Relaxed structures: TiO2

In TiO2, a fraction x of the Ti atoms was replaced by Sn. Every composition used one cell of 24 atoms with 8 of these sites, and the atoms and the lattice relaxed.

TiO2 (Pbcn), relaxed in HSE06 (VASP):
{"group": "Pbcn", "cell": {"a": 4.534, "b": 5.492, "c": 4.883}, "sites": [["O", "8d", 0.2281, 0.1184, 0.581], ["Ti", "4c", 0, 0.1748, 0.25]]}

Ti3SnO8 (P2), relaxed in HSE06 (VASP):
{"group": "P2", "cell": {"a": 4.589, "b": 5.573, "c": 4.96, "beta": 90.48}, "sites": [["O", "2e", 0.2302, 0.8792, 0.3262], ["O", "2e", 0.2344, 0.117, 0.8455], ["O", "2e", 0.2678, 0.6206, 0.8254], ["O", "2e", 0.2826, 0.3956, 0.323], ["Sn", "1b", 0, 0.168, 0.5], ["Ti", "1a", 0, 0.8135, 0], ["Ti", "1c", 0.5, 0.3263, 0], ["Ti", "1d", 0.5, 0.6675, 0.5]]}

Ti3SnO8 (P2), relaxed in PBEsol (VASP):
{"group": "P2", "cell": {"a": 4.601, "b": 5.585, "c": 4.965, "beta": 90.55}, "sites": [["O", "2e", 0.2307, 0.88, 0.325], ["O", "2e", 0.2353, 0.1154, 0.847], ["O", "2e", 0.2682, 0.6196, 0.8243], ["O", "2e", 0.2818, 0.3976, 0.3222], ["Sn", "1b", 0, 0.1687, 0.5], ["Ti", "1a", 0, 0.8117, 0], ["Ti", "1c", 0.5, 0.3266, 0], ["Ti", "1d", 0.5, 0.668, 0.5]]}

Ti3Sn5O16 (C2), relaxed in PBEsol (VASP):
{"group": "C2", "cell": {"a": 9.364, "b": 11.38, "c": 6.916, "beta": 132.47}, "sites": [["O", "4c", 0.0167, 0.8217, 0.3117], ["O", "4c", 0.0201, 0.3195, 0.3174], ["O", "4c", 0.0491, 0.5702, 0.316], ["O", "4c", 0.05, 0.0738, 0.3315], ["O", "4c", 0.1955, 0.6824, 0.1535], ["O", "4c", 0.2037, 0.1847, 0.1681], ["O", "4c", 0.2115, 0.4328, 0.1609], ["O", "4c", 0.2207, 0.9256, 0.1682], ["Sn", "2a", 0, 0.0409, 0], ["Sn", "2b", 0, 0.4598, 0.5], ["Sn", "2b", 0, 0.9565, 0.5], ["Sn", "4c", 0.2463, 0.7105, 0.4911], ["Ti", "2a", 0, 0.5302, 0], ["Ti", "4c", 0.2483, 0.285, 0.993]]}

Ti3Sn5O16 (C2), relaxed in r2SCAN (VASP):
{"group": "C2", "cell": {"a": 9.358, "b": 11.381, "c": 6.918, "beta": 132.41}, "sites": [["O", "4c", 0.018, 0.0711, 0.8143], ["O", "4c", 0.0213, 0.569, 0.8192], ["O", "4c", 0.0494, 0.8197, 0.8179], ["O", "4c", 0.0513, 0.3227, 0.8325], ["O", "4c", 0.1962, 0.933, 0.6551], ["O", "4c", 0.2029, 0.4347, 0.6675], ["O", "4c", 0.212, 0.6833, 0.6615], ["O", "4c", 0.2206, 0.1768, 0.6679], ["Sn", "2a", 0, 0.2063, 0], ["Sn", "2a", 0, 0.7087, 0], ["Sn", "2b", 0, 0.2916, 0.5], ["Sn", "4c", 0.2464, 0.9597, 0.9919], ["Ti", "2b", 0, 0.7814, 0.5], ["Ti", "4c", 0.2487, 0.536, 0.4934]]}

TiSn7O16 (C2), relaxed in HSE06 (VASP):
{"group": "C2", "cell": {"a": 9.413, "b": 11.427, "c": 6.991, "beta": 132.13}, "sites": [["O", "4c", 0.026, 0.3204, 0.323], ["O", "4c", 0.0319, 0.8233, 0.3379], ["O", "4c", 0.0486, 0.571, 0.3282], ["O", "4c", 0.0519, 0.065, 0.3399], ["O", "4c", 0.198, 0.6799, 0.1671], ["O", "4c", 0.1987, 0.1781, 0.1711], ["O", "4c", 0.2199, 0.9287, 0.1706], ["O", "4c", 0.2319, 0.4316, 0.1849], ["Sn", "2a", 0, 0.0418, 0], ["Sn", "2a", 0, 0.5402, 0], ["Sn", "2b", 0, 0.4565, 0.5], ["Sn", "4c", 0.244, 0.7933, 0.9908], ["Sn", "4c", 0.2494, 0.7086, 0.4975], ["Ti", "2b", 0, 0.9617, 0.5]]}

TiSn7O16 (C2), relaxed in PBEsol (VASP):
{"group": "C2", "cell": {"a": 9.451, "b": 11.46, "c": 7.019, "beta": 132.15}, "sites": [["O", "4c", 0.0259, 0.5721, 0.8205], ["O", "4c", 0.0326, 0.0751, 0.8379], ["O", "4c", 0.0462, 0.8226, 0.8262], ["O", "4c", 0.0519, 0.3158, 0.84], ["O", "4c", 0.1997, 0.928, 0.6684], ["O", "4c", 0.2006, 0.4267, 0.6727], ["O", "4c", 0.2194, 0.177, 0.6723], ["O", "4c", 0.2334, 0.6806, 0.6872], ["Sn", "2a", 0, 0.7072, 0], ["Sn", "2b", 0, 0.2914, 0.5], ["Sn", "2b", 0, 0.7888, 0.5], ["Sn", "4c", 0.2431, 0.0425, 0.49], ["Sn", "4c", 0.2494, 0.9595, 0.9972], ["Ti", "2a", 0, 0.2126, 0]]}

TiSn7O16 (C2), relaxed in r2SCAN (VASP):
{"group": "C2", "cell": {"a": 9.436, "b": 11.456, "c": 7.012, "beta": 132.1}, "sites": [["O", "4c", 0.0263, 0.321, 0.3225], ["O", "4c", 0.0322, 0.8238, 0.3375], ["O", "4c", 0.0478, 0.5716, 0.3278], ["O", "4c", 0.0517, 0.0656, 0.3394], ["O", "4c", 0.1988, 0.6792, 0.1675], ["O", "4c", 0.1996, 0.1777, 0.1715], ["O", "4c", 0.2196, 0.9282, 0.1711], ["O", "4c", 0.2315, 0.4311, 0.1848], ["Sn", "2a", 0, 0.0418, 0], ["Sn", "2a", 0, 0.5401, 0], ["Sn", "2b", 0, 0.4566, 0.5], ["Sn", "4c", 0.244, 0.7932, 0.991], ["Sn", "4c", 0.2495, 0.7086, 0.4976], ["Ti", "2b", 0, 0.9614, 0.5]]}
